Relaxed structures: Au7Ag6

In Au7Ag6, one Ag atom in 24 (16-fold site) was replaced by Cd or Pb. All runs used one cell of 52 atoms, in which the atoms and the lattice relaxed.

Au7Ag6 (R-3m), relaxed in r2SCAN+rVV10:
{"group": "R-3m", "cell": {"a": 5.446, "c": 27.679}, "sites": [["Ag", "6c", 0, 0, 0.1668], ["Ag", "6c", 0, 0, 0.3454], ["Ag", "6c", 0, 0, 0.4506], ["Au", "3a", 0, 0, 0], ["Au", "18h", 0.003, 0.5015, 0.4141]]}

Cd substituting for Ag (16-fold site) in Au7Ag6 (R-3m), 1 in 24, relaxed in r2SCAN:
{"group": "R3m", "cell": {"a": 10.964, "c": 27.927}, "sites": [["Ag", "3a", 0, 0, 0.0492], ["Ag", "3a", 0, 0, 0.3321], ["Ag", "3a", 0, 0, 0.6662], ["Ag", "3a", 0, 0, 0.8445], ["Ag", "3a", 0, 0, 0.9502], ["Ag", "9b", 0, 0.5, 0.0494], ["Ag", "9b", 0, 0.5, 0.9505], ["Ag", "9b", 0.0014, 0.5007, 0.6671], ["Ag", "9b", 0.1672, 0.3345, 0.6668], ["Ag", "9b", 0.1678, 0.3356, 0.4884], ["Ag", "9b", 0.1742, 0.3483, 0.1787], ["Au", "3a", 0, 0, 0.4993], ["Au", "9b", 0.0072, 0.5036, 0.5002], ["Au", "9b", 0.0825, 0.1651, 0.7515], ["Au", "9b", 0.0841, 0.1682, 0.5806], ["Au", "9b", 0.1656, 0.0828, 0.2467], ["Au", "9b", 0.1677, 0.0838, 0.4179], ["Au", "18c", 0.0016, 0.2509, 0.0868], ["Au", "18c", 0.0839, 0.4157, 0.5816], ["Cd", "3a", 0, 0, 0.1554]]}

Cd substituting for Ag (16-fold site) in Au7Ag6 (R-3m), 1 in 24, relaxed in PBEsol:
{"group": "R3m", "cell": {"a": 10.852, "c": 27.585}, "sites": [["Ag", "3a", 0, 0, 0.0498], ["Ag", "3a", 0, 0, 0.1549], ["Ag", "3a", 0, 0, 0.3338], ["Ag", "3a", 0, 0, 0.6675], ["Ag", "3a", 0, 0, 0.9507], ["Ag", "9b", 0.0004, 0.5002, 0.9505], ["Ag", "9b", 0.0006, 0.5003, 0.0497], ["Ag", "9b", 0.0023, 0.5011, 0.8453], ["Ag", "9b", 0.0139, 0.5069, 0.1545], ["Ag", "9b", 0.1668, 0.3336, 0.9998], ["Ag", "9b", 0.1681, 0.3362, 0.6663], ["Au", "3a", 0, 0, 0.5009], ["Au", "9b", 0.0828, 0.1656, 0.7528], ["Au", "9b", 0.0839, 0.1679, 0.5821], ["Au", "9b", 0.1649, 0.0825, 0.2481], ["Au", "9b", 0.1682, 0.0841, 0.4197], ["Au", "9b", 0.1693, 0.3385, 0.833], ["Au", "18c", 0.0016, 0.251, 0.0852], ["Au", "18c", 0.0838, 0.4156, 0.58], ["Cd", "3a", 0, 0, 0.8448]]}

Pb substituting for Ag (16-fold site) in Au7Ag6 (R-3m), 1 in 24, relaxed in r2SCAN:
{"group": "R3m", "cell": {"a": 10.979, "c": 28.054}, "sites": [["Ag", "3a", 0, 0, 0.1666], ["Ag", "3a", 0, 0, 0.3445], ["Ag", "3a", 0, 0, 0.4475], ["Ag", "3a", 0, 0, 0.5451], ["Ag", "3a", 0, 0, 0.8343], ["Ag", "9b", 0.0074, 0.5037, 0.8331], ["Ag", "9b", 0.0169, 0.5084, 0.1675], ["Ag", "9b", 0.1678, 0.3356, 0.8823], ["Ag", "9b", 0.1689, 0.3378, 0.7833], ["Ag", "9b", 0.1697, 0.3394, 0.9878], ["Ag", "9b", 0.1785, 0.3569, 0.6781], ["Au", "3a", 0, 0, 0.9974], ["Au", "9b", 0.0002, 0.5001, 0.0012], ["Au", "9b", 0.0824, 0.1649, 0.2532], ["Au", "9b", 0.0838, 0.1677, 0.079], ["Au", "9b", 0.1674, 0.0837, 0.7524], ["Au", "9b", 0.1686, 0.0843, 0.9166], ["Au", "18c", 0.0009, 0.2519, 0.5862], ["Au", "18c", 0.0836, 0.415, 0.0812], ["Pb", "3a", 0, 0, 0.6569]]}

Pb substituting for Ag (16-fold site) in Au7Ag6 (R-3m), 1 in 24, relaxed in PBEsol:
{"group": "R3m", "cell": {"a": 10.867, "c": 27.704}, "sites": [["Ag", "3a", 0, 0, 0.0532], ["Ag", "3a", 0, 0, 0.1562], ["Ag", "3a", 0, 0, 0.3339], ["Ag", "3a", 0, 0, 0.6661], ["Ag", "3a", 0, 0, 0.9553], ["Ag", "9b", 0.0007, 0.5003, 0.9509], ["Ag", "9b", 0.0029, 0.5014, 0.0499], ["Ag", "9b", 0.0031, 0.5016, 0.8456], ["Ag", "9b", 0.0224, 0.5112, 0.1545], ["Ag", "9b", 0.1681, 0.3362, 0], ["Ag", "9b", 0.173, 0.346, 0.6658], ["Au", "3a", 0, 0, 0.5018], ["Au", "9b", 0.0835, 0.1671, 0.7492], ["Au", "9b", 0.0842, 0.1683, 0.5827], ["Au", "9b", 0.1649, 0.0824, 0.2481], ["Au", "9b", 0.1678, 0.0839, 0.4203], ["Au", "9b", 0.1702, 0.3403, 0.8324], ["Au", "18c", 0.002, 0.2519, 0.0853], ["Au", "18c", 0.0826, 0.4148, 0.5799], ["Pb", "3a", 0, 0, 0.8449]]}

Pb substituting for Ag (16-fold site) in Au7Ag6 (R-3m), 1 in 24, relaxed in r2SCAN+rVV10:
{"group": "R3m", "cell": {"a": 10.909, "c": 27.866}, "sites": [["Ag", "3a", 0, 0, 0.0524], ["Ag", "3a", 0, 0, 0.1554], ["Ag", "3a", 0, 0, 0.3335], ["Ag", "3a", 0, 0, 0.6657], ["Ag", "3a", 0, 0, 0.9551], ["Ag", "9b", 0.0015, 0.5007, 0.9512], ["Ag", "9b", 0.0038, 0.5019, 0.0497], ["Ag", "9b", 0.0038, 0.5019, 0.8459], ["Ag", "9b", 0.0213, 0.5106, 0.1546], ["Ag", "9b", 0.1695, 0.339, 0.0002], ["Ag", "9b", 0.1738, 0.3476, 0.6659], ["Au", "3a", 0, 0, 0.5021], ["Au", "9b", 0.0836, 0.1672, 0.7483], ["Au", "9b", 0.0843, 0.1685, 0.5828], ["Au", "9b", 0.1648, 0.0824, 0.2471], ["Au", "9b", 0.1677, 0.3354, 0.8323], ["Au", "9b", 0.1677, 0.0839, 0.4206], ["Au", "18c", 0.002, 0.2517, 0.0856], ["Au", "18c", 0.0824, 0.4147, 0.5804], ["Pb", "3a", 0, 0, 0.8439]]}
